Relaxed structures: Ta4NbMo5

Films of Ta4NbMo5 were cut with (110) or (101) faces. Each has the bulk's composition, and bare surfaces. Indices refer to the conventional cell of the ordered crystal (P4/mmm). On the cubic axes of the simpler crystal in which Nb and Ta aren't told apart, (110) is of the type {110} and (101) is of the type {510}. The in-plane lattice was held at the bulk's, and all atoms relaxed.

The (101) surface of Ta4NbMo5 (P4/mmm), 9.4 Å film, relaxed in r2SCAN:
30
Lattice="16.4053 0 0 0 3.2167 0 0 0 21.7764" pbc="T T F"
Ta 9.308 0 6.657
Mo 1.69 1.608 6.692
Mo 4.151 1.608 7.108
Ta 12.62 0 7.256
Nb 15.947 0 7.709
Mo 7.52 1.608 7.696
Mo 10.683 1.608 8.294
Ta 2.544 0 8.594
Ta 5.663 0 8.938
Mo 13.924 1.608 8.881
Ta 8.805 0 9.639
Mo 0.606 1.608 9.646
Ta 12 0 10.171
Mo 3.826 1.608 10.315
Nb 15.144 0 10.888
Mo 6.941 1.608 10.888
Mo 10.057 1.608 11.461
Ta 1.883 0 11.605
Ta 5.078 0 12.137
Mo 13.277 1.608 12.13
Ta 8.22 0 12.839
Mo 16.364 1.608 12.895
Ta 11.339 0 13.182
Mo 3.2 1.608 13.483
Nb 14.341 0 14.068
Mo 6.363 1.608 14.08
Ta 1.263 0 14.52
Mo 9.732 1.608 14.669
Ta 4.575 0 15.12
Mo 12.192 1.608 15.084

The (101) surface of Ta4NbMo5 (P4/mmm), 9.4 Å film, relaxed in PBEsol:
30
Lattice="16.3001 0 0 0 3.1958 0 0 0 21.7764" pbc="T T F"
Ta 9.258 0 6.674
Mo 1.662 1.598 6.729
Mo 4.141 1.598 7.147
Ta 12.55 0 7.267
Nb 15.84 0 7.724
Mo 7.476 1.598 7.718
Mo 10.62 1.598 8.313
Ta 2.525 0 8.613
Mo 13.842 1.598 8.895
Ta 5.629 0 8.954
Ta 8.751 0 9.638
Mo 0.6 1.598 9.658
Ta 11.928 0 10.169
Mo 3.801 1.598 10.322
Nb 15.047 0 10.888
Mo 6.897 1.598 10.888
Mo 9.993 1.598 11.455
Ta 1.866 0 11.607
Ta 5.042 0 12.139
Mo 13.194 1.598 12.118
Ta 8.165 0 12.822
Mo 16.252 1.598 12.881
Ta 11.269 0 13.164
Mo 3.174 1.598 13.463
Nb 14.254 0 14.052
Mo 6.318 1.598 14.058
Ta 1.244 0 14.51
Mo 9.653 1.598 14.629
Mo 12.132 1.598 15.048
Ta 4.536 0 15.103
